Relaxed structures: SrN6

In SrN6, every Sr atom was replaced by Ca or Ba. Each began in the structure of SrN6, and the atoms and the lattice relaxed within its symmetry.

SrN6 (Fddd), relaxed in HSE06 (our DFT code):
{"group": "Fddd", "origin": 2, "cell": {"a": 6.118, "b": 11.581, "c": 12.034}, "sites": [["N", "16g", 0.125, 0.125, 0.2507], ["N", "32h", 0.0217, 0.311, 0.4997], ["Sr", "8b", 0.125, 0.125, 0.625]]}

SrN6 (Fddd), relaxed in optPBE-vdW (VASP):
{"group": "Fddd", "origin": 2, "cell": {"a": 6.177, "b": 11.669, "c": 11.86}, "sites": [["N", "16g", 0.125, 0.125, 0.251], ["N", "32h", 0.0218, 0.3096, 0.4996], ["Sr", "8b", 0.125, 0.125, 0.625]]}

SrN6 (Fddd), relaxed in r2SCAN+D3(BJ) (our DFT code):
{"group": "Fddd", "origin": 2, "cell": {"a": 6.097, "b": 11.548, "c": 11.683}, "sites": [["N", "16g", 0.125, 0.125, 0.0001], ["N", "32h", 0.0198, 0.3085, 0.4985], ["Sr", "8b", 0.125, 0.125, 0.625]]}

SrN6 (Fddd), relaxed in B3LYP+SOC (our DFT code):
{"group": "Fddd", "origin": 2, "cell": {"a": 6.167, "b": 11.644, "c": 12.219}, "sites": [["N", "16g", 0.125, 0.125, 0.2511], ["N", "32h", 0.0223, 0.3122, 0.5002], ["Sr", "8b", 0.125, 0.125, 0.625]]}

SrN6 (Fddd), relaxed in LDA (SIESTA):
{"group": "Fddd", "origin": 2, "cell": {"a": 6.018, "b": 11.241, "c": 11.474}, "sites": [["N", "16f", 0.125, 0.0001, 0.625], ["N", "32h", 0.0237, 0.2521, 0.9442], ["Sr", "8a", 0.125, 0.125, 0.125]]}

CaN6 (Fddd), relaxed in optPBE-vdW (VASP):
{"group": "Fddd", "origin": 2, "cell": {"a": 5.98, "b": 11.121, "c": 11.37}, "sites": [["Ca", "8b", 0.125, 0.125, 0.625], ["N", "16g", 0.125, 0.125, 0.2514], ["N", "32h", 0.0279, 0.3073, 0.4994]]}

CaN6 (Fddd), relaxed in r2SCAN+D3(BJ) (our DFT code):
{"group": "Fddd", "origin": 2, "cell": {"a": 5.902, "b": 11.013, "c": 11.183}, "sites": [["Ca", "8b", 0.125, 0.125, 0.625], ["N", "16g", 0.125, 0.125, 0.2508], ["N", "32h", 0.0258, 0.3062, 0.4986]]}

CaN6 (Fddd), relaxed in B3LYP+SOC (our DFT code):
{"group": "Fddd", "origin": 2, "cell": {"a": 5.963, "b": 11.141, "c": 11.624}, "sites": [["Ca", "8b", 0.125, 0.125, 0.625], ["N", "16g", 0.125, 0.125, 0.2513], ["N", "32h", 0.0276, 0.3096, 0.4999]]}

CaN6 (Fddd), relaxed in LDA (SIESTA):
{"group": "Fddd", "origin": 2, "cell": {"a": 5.825, "b": 10.821, "c": 10.915}, "sites": [["Ca", "8a", 0.125, 0.125, 0.125], ["N", "16f", 0.125, 0.2506, 0.625], ["N", "32h", 0.0303, 0.2522, 0.9465]]}

BaN6 (Fddd), relaxed in PBEsol (our DFT code):
{"group": "Fddd", "origin": 2, "cell": {"a": 6.324, "b": 12.029, "c": 12.415}, "sites": [["Ba", "8b", 0.125, 0.125, 0.625], ["N", "16g", 0.125, 0.125, 0.0002], ["N", "32h", 0.0175, 0.312, 0.4991]]}

BaN6 (Fddd), relaxed in optPBE-vdW (VASP):
{"group": "Fddd", "origin": 2, "cell": {"a": 6.414, "b": 12.289, "c": 12.382}, "sites": [["Ba", "8b", 0.125, 0.125, 0.625], ["N", "16g", 0.125, 0.125, 0.2511], ["N", "32h", 0.0145, 0.3116, 0.5001]]}

BaN6 (Fddd), relaxed in r2SCAN+D3(BJ) (our DFT code):
{"group": "Fddd", "origin": 2, "cell": {"a": 6.36, "b": 12.161, "c": 12.285}, "sites": [["Ba", "8b", 0.125, 0.125, 0.625], ["N", "16g", 0.125, 0.125, 0.0007], ["N", "32h", 0.0124, 0.3108, 0.4985]]}

BaN6 (Fddd), relaxed in B3LYP+SOC (our DFT code):
{"group": "Fddd", "origin": 2, "cell": {"a": 6.413, "b": 12.22, "c": 13.016}, "sites": [["Ba", "8b", 0.125, 0.125, 0.625], ["N", "16g", 0.125, 0.125, 0.2515], ["N", "32h", 0.0163, 0.3148, 0.5009]]}

BaN6 (Fddd), relaxed in LDA (SIESTA) (doubtful: it relaxed to a cell whose proportions differ from the given one's by over 8%):
{"group": "Fddd", "origin": 2, "cell": {"a": 6.276, "b": 11.737, "c": 12.06}, "sites": [["Ba", "8a", 0.125, 0.125, 0.125], ["N", "16f", 0.125, 0.001, 0.625], ["N", "32h", 0.0167, 0.2522, 0.9416]]}

CaN6 (Fddd), held on the lattice of SrN6, relaxed in HSE06 (our DFT code):
{"group": "Fddd", "origin": 2, "cell": {"a": 6.119, "b": 11.578, "c": 12.036}, "sites": [["Ca", "8b", 0.125, 0.125, 0.625], ["N", "16g", 0.125, 0.125, 0.2501], ["N", "32h", 0.0297, 0.316, 0.4993]]}

CaN6 (Fddd), held on the lattice of SrN6, relaxed in PBEsol (our DFT code):
{"group": "Fddd", "origin": 2, "cell": {"a": 6.092, "b": 11.493, "c": 11.724}, "sites": [["Ca", "8b", 0.125, 0.125, 0.625], ["N", "16g", 0.125, 0.125, 0.2506], ["N", "32h", 0.0303, 0.3136, 0.4996]]}

CaN6 (Fddd), held on the lattice of SrN6, relaxed in r2SCAN (our DFT code):
{"group": "Fddd", "origin": 2, "cell": {"a": 6.108, "b": 11.574, "c": 11.806}, "sites": [["Ca", "8b", 0.125, 0.125, 0.625], ["N", "16g", 0.125, 0.125, 0.2502], ["N", "32h", 0.0278, 0.3134, 0.499]]}

CaN6 (Fddd), held on the lattice of SrN6, relaxed in optPBE-vdW (VASP):
{"group": "Fddd", "origin": 2, "cell": {"a": 6.178, "b": 11.669, "c": 11.859}, "sites": [["Ca", "8b", 0.125, 0.125, 0.625], ["N", "16g", 0.125, 0.125, 0.2514], ["N", "32h", 0.0289, 0.3138, 0.5002]]}

CaN6 (Fddd), held on the lattice of SrN6, relaxed in r2SCAN+D3(BJ) (our DFT code):
{"group": "Fddd", "origin": 2, "cell": {"a": 6.098, "b": 11.548, "c": 11.683}, "sites": [["Ca", "8b", 0.125, 0.125, 0.625], ["N", "16g", 0.125, 0.125, 0.2507], ["N", "32h", 0.0271, 0.3126, 0.4995]]}

CaN6 (Fddd), held on the lattice of SrN6, relaxed in B3LYP+SOC (our DFT code):
{"group": "Fddd", "origin": 2, "cell": {"a": 6.167, "b": 11.644, "c": 12.22}, "sites": [["Ca", "8b", 0.125, 0.125, 0.625], ["N", "16g", 0.125, 0.125, 0], ["N", "32h", 0.0304, 0.3174, 0.4993]]}

CaN6 (Fddd), held on the lattice of SrN6, relaxed in LDA (SIESTA):
{"group": "Fddd", "origin": 2, "cell": {"a": 6.02, "b": 11.242, "c": 11.471}, "sites": [["Ca", "8a", 0.125, 0.125, 0.125], ["N", "16f", 0.125, 0.2512, 0.625], ["N", "32h", 0.0313, 0.2504, 0.9402]]}
